Relaxed structures: As3Se2

One point defect at a time was put into As3Se2: As vacancy (3-fold site); Se vacancy. The perfect cell has 35 atoms. Its lattice was held, and the atoms relaxed.

As3Se2 (R-3m), relaxed in r2SCAN+D3(BJ) (our DFT code):
{"group": "R-3m", "cell": {"a": 3.662, "c": 28.798}, "sites": [["As", "3a", 0, 0, 0], ["As", "6c", 0, 0, 0.1896], ["Se", "6c", 0, 0, 0.3881]]}

As3Se2 (R-3m), relaxed in r2SCAN+D3(BJ)-ATM (our DFT code):
{"group": "R-3m", "cell": {"a": 3.663, "c": 29.179}, "sites": [["As", "3a", 0, 0, 0], ["As", "6c", 0, 0, 0.1893], ["Se", "6c", 0, 0, 0.3873]]}

As3Se2 (R-3m), relaxed in LDA (CP2K) (doubtful: it relaxed to a cell whose proportions differ from the given one's by over 8%):
{"group": "R-3m", "cell": {"a": 3.677, "c": 26.71}, "sites": [["As", "3a", 0, 0, 0], ["As", "6c", 0, 0, 0.1919], ["Se", "6c", 0, 0, 0.3931]]}

A neutral As vacancy (3-fold site) in As3Se2 (R-3m), 35-atom cell, relaxed in r2SCAN+D3(BJ) (our DFT code):
{"group": "R3", "cell": {"a": 9.69, "c": 28.798}, "sites": [["As", "3a", 0, 0, 0.2399], ["As", "3a", 0, 0, 0.4325], ["As", "9b", 0.0434, 0.8039, 0.0827], ["As", "9b", 0.0442, 0.8074, 0.9046], ["As", "9b", 0.0537, 0.8087, 0.2818], ["As", "9b", 0.1271, 0.4109, 0.2281], ["As", "9b", 0.1345, 0.4264, 0.615], ["As", "9b", 0.1448, 0.4234, 0.4374], ["Se", "3a", 0, 0, 0.029], ["Se", "3a", 0, 0, 0.8228], ["Se", "9b", 0.0319, 0.8068, 0.709], ["Se", "9b", 0.0398, 0.8002, 0.4826], ["Se", "9b", 0.1223, 0.4286, 0.8365], ["Se", "9b", 0.1391, 0.4216, 0.0413]]}

A neutral As vacancy (3-fold site) in As3Se2 (R-3m), 35-atom cell, relaxed in rVV10 (our DFT code):
{"group": "R3", "cell": {"a": 10.044, "c": 28.283}, "sites": [["As", "3a", 0, 0, 0.6713], ["As", "3a", 0, 0, 0.8614], ["As", "9b", 0.0431, 0.8064, 0.3339], ["As", "9b", 0.0454, 0.7996, 0.5124], ["As", "9b", 0.0539, 0.8078, 0.713], ["As", "9b", 0.1241, 0.4077, 0.6561], ["As", "9b", 0.1349, 0.427, 0.0455], ["As", "9b", 0.1435, 0.4253, 0.8642], ["Se", "3a", 0, 0, 0.2511], ["Se", "3a", 0, 0, 0.4605], ["Se", "9b", 0.0358, 0.8085, 0.1343], ["Se", "9b", 0.0461, 0.8054, 0.9136], ["Se", "9b", 0.1264, 0.4297, 0.2622], ["Se", "9b", 0.1428, 0.424, 0.4674]]}

A neutral As vacancy (3-fold site) in As3Se2 (R-3m), 35-atom cell, relaxed in r2SCAN+D3(BJ)-ATM (our DFT code):
{"group": "R3", "cell": {"a": 9.692, "c": 29.179}, "sites": [["As", "3a", 0, 0, 0.2395], ["As", "3a", 0, 0, 0.4325], ["As", "9b", 0.0438, 0.8053, 0.0824], ["As", "9b", 0.0444, 0.8071, 0.9045], ["As", "9b", 0.0537, 0.8089, 0.2812], ["As", "9b", 0.1271, 0.4107, 0.2282], ["As", "9b", 0.1345, 0.4267, 0.6143], ["As", "9b", 0.1459, 0.4228, 0.4375], ["Se", "3a", 0, 0, 0.0288], ["Se", "3a", 0, 0, 0.8222], ["Se", "9b", 0.0312, 0.8063, 0.7101], ["Se", "9b", 0.038, 0.7992, 0.4819], ["Se", "9b", 0.1216, 0.4282, 0.8374], ["Se", "9b", 0.1386, 0.4211, 0.0418]]}

A neutral As vacancy (3-fold site) in As3Se2 (R-3m), 35-atom cell, relaxed in LDA (CP2K) (doubtful: it relaxed to a cell whose proportions differ from the given one's by over 8%):
{"group": "R3", "cell": {"a": 9.729, "c": 26.71}, "sites": [["As", "3a", 0, 0, 0.5679], ["As", "3a", 0, 0, 0.7601], ["As", "9b", 0.0413, 0.2388, 0.0475], ["As", "9b", 0.0501, 0.2377, 0.2345], ["As", "9b", 0.051, 0.2606, 0.4398], ["As", "9b", 0.1374, 0.7169, 0.5768], ["As", "9b", 0.1405, 0.7089, 0.7625], ["As", "9b", 0.1419, 0.7195, 0.3807], ["Se", "3a", 0, 0, 0.176], ["Se", "3a", 0, 0, 0.9666], ["Se", "9b", 0.0364, 0.2357, 0.8369], ["Se", "9b", 0.0485, 0.2379, 0.6296], ["Se", "9b", 0.1397, 0.7138, 0.1785], ["Se", "9b", 0.1446, 0.7086, 0.9627]]}

A neutral Se vacancy in As3Se2 (R-3m), 35-atom cell, relaxed in r2SCAN+D3(BJ) (our DFT code):
{"group": "R3", "cell": {"a": 9.69, "c": 28.798}, "sites": [["As", "3a", 0, 0, 0.0913], ["As", "3a", 0, 0, 0.3025], ["As", "3a", 0, 0, 0.4737], ["As", "9b", 0.044, 0.8102, 0.7636], ["As", "9b", 0.0475, 0.8107, 0.1388], ["As", "9b", 0.0595, 0.8242, 0.9609], ["As", "9b", 0.1401, 0.4265, 0.4765], ["As", "9b", 0.1408, 0.429, 0.0944], ["As", "9b", 0.1493, 0.4375, 0.2708], ["Se", "3a", 0, 0, 0.9029], ["Se", "9b", 0.0479, 0.8055, 0.3461], ["Se", "9b", 0.0499, 0.8027, 0.5571], ["Se", "9b", 0.1366, 0.4348, 0.9004], ["Se", "9b", 0.1448, 0.4219, 0.6758]]}

A neutral Se vacancy in As3Se2 (R-3m), 35-atom cell, relaxed in rVV10 (our DFT code):
{"group": "R3", "cell": {"a": 10.044, "c": 28.283}, "sites": [["As", "3a", 0, 0, 0.3777], ["As", "3a", 0, 0, 0.5863], ["As", "3a", 0, 0, 0.7613], ["As", "9b", 0.0446, 0.8101, 0.0489], ["As", "9b", 0.046, 0.8086, 0.4261], ["As", "9b", 0.0554, 0.8214, 0.2447], ["As", "9b", 0.1403, 0.4268, 0.7627], ["As", "9b", 0.1434, 0.4291, 0.38], ["As", "9b", 0.1447, 0.4321, 0.559], ["Se", "3a", 0, 0, 0.1844], ["Se", "9b", 0.0489, 0.8071, 0.6324], ["Se", "9b", 0.0494, 0.8048, 0.8428], ["Se", "9b", 0.1338, 0.4318, 0.1831], ["Se", "9b", 0.1443, 0.4245, 0.9629]]}

A neutral Se vacancy in As3Se2 (R-3m), 35-atom cell, relaxed in r2SCAN+D3(BJ)-ATM (our DFT code):
{"group": "R3", "cell": {"a": 9.692, "c": 29.179}, "sites": [["As", "3a", 0, 0, 0.0918], ["As", "3a", 0, 0, 0.3029], ["As", "3a", 0, 0, 0.4731], ["As", "9b", 0.0442, 0.8102, 0.764], ["As", "9b", 0.0479, 0.8111, 0.1386], ["As", "9b", 0.0604, 0.825, 0.9614], ["As", "9b", 0.1401, 0.4267, 0.4762], ["As", "9b", 0.1405, 0.4288, 0.0946], ["As", "9b", 0.1496, 0.4378, 0.2698], ["Se", "3a", 0, 0, 0.9041], ["Se", "9b", 0.0469, 0.8051, 0.3457], ["Se", "9b", 0.0501, 0.8028, 0.5574], ["Se", "9b", 0.1374, 0.4352, 0.9007], ["Se", "9b", 0.1456, 0.4208, 0.6753]]}

A neutral Se vacancy in As3Se2 (R-3m), 35-atom cell, relaxed in LDA (CP2K) (doubtful: it relaxed to a cell whose proportions differ from the given one's by over 8%):
{"group": "R3", "cell": {"a": 9.729, "c": 26.71}, "sites": [["As", "3a", 0, 0, 0.5223], ["As", "3a", 0, 0, 0.7044], ["As", "3a", 0, 0, 0.9097], ["As", "9b", 0.045, 0.2386, 0.3876], ["As", "9b", 0.0469, 0.2366, 0.5734], ["As", "9b", 0.0491, 0.2408, 0.1876], ["As", "9b", 0.1408, 0.7112, 0.5252], ["As", "9b", 0.1451, 0.7119, 0.9051], ["As", "9b", 0.1471, 0.7156, 0.7111], ["Se", "3a", 0, 0, 0.1056], ["Se", "9b", 0.039, 0.2356, 0.7705], ["Se", "9b", 0.0487, 0.2409, 0.9882], ["Se", "9b", 0.1379, 0.7164, 0.1103], ["Se", "9b", 0.1401, 0.7169, 0.3193]]}
